Computed properties of Ta2NbWP4 (Pmn21)

Ta2NbWP4 was modelled from TaMoP2 (Imm2; itself made from MoP by substitution) by replacing Mo by Nb, then making a 2 + 2 superlattice of Nb and W (100) planes ({11-20} on the underlying hexagonal axes).

How was it computed?
PBE: plane-wave DFT, gave the structure
MACE-MPA-0: machine-learned potential, relaxed for itself

Computing times, on virtual CPUs of a shared Intel Xeon (Granite Rapids) server
Method | k-points | One run
PBE | 6×5×5 | 4.2 min on 1 CPU
r2SCAN | 6×5×5 | 2.1 min on 1 CPU
MACE-MPA-0 | n/a | under 1 s on 1 CPU
One run is the wall time to compute the 16-atom cell from scratch, at fixed geometry with those k-points, plus any analysis of its bands, orbitals and charges, which differs between methods.

The density of states is a broadened average over interpolated bands, and can be 20% or more from the value at the Fermi level itself. The formation energy's elemental references include orthorhombic P.

What does the calculation predict?
Method | Formation energy (eV/atom) | Volume per atom (Å³) | Bulk modulus (GPa) | Density of states within 0.4 eV of E_F (states/eV per atom)
PBE | −0.854 | 15.59 | n/a | 0.29
MACE-MPA-0 | −0.769 | 15.07 | 214 | n/a

It has no band gap in PBE, and the states at the Fermi level are mainly Ta d, W d and Nb d.

What is known of its stability?
At 0 K, MACE-MPA-0 finds no imaginary vibration at the zone centre.

Where are the atoms?
The crystal is orthorhombic (Pmn21). Its primitive cell in POSCAR format:
Ta2NbWP4
1.0
0 5.7259 0
0 0 6.6132
6.5873 0 0
P W Nb Ta
8 2 2 4
Direct
0.3303 0.0014 0.249
0.3365 0.4982 0.2525
0.8303 0.2486 0.749
0.8365 0.7518 0.7525
0.3303 0.0014 0.751
0.3365 0.4982 0.7475
0.8303 0.2486 0.251
0.8365 0.7518 0.2475
0.998 0.0027 0
0.498 0.2473 0.5
0.0004 0.4971 0
0.5004 0.7529 0.5
0.9995 0.0014 0.5
0.0021 0.4986 0.5
0.4995 0.2486 0
0.5021 0.7514 0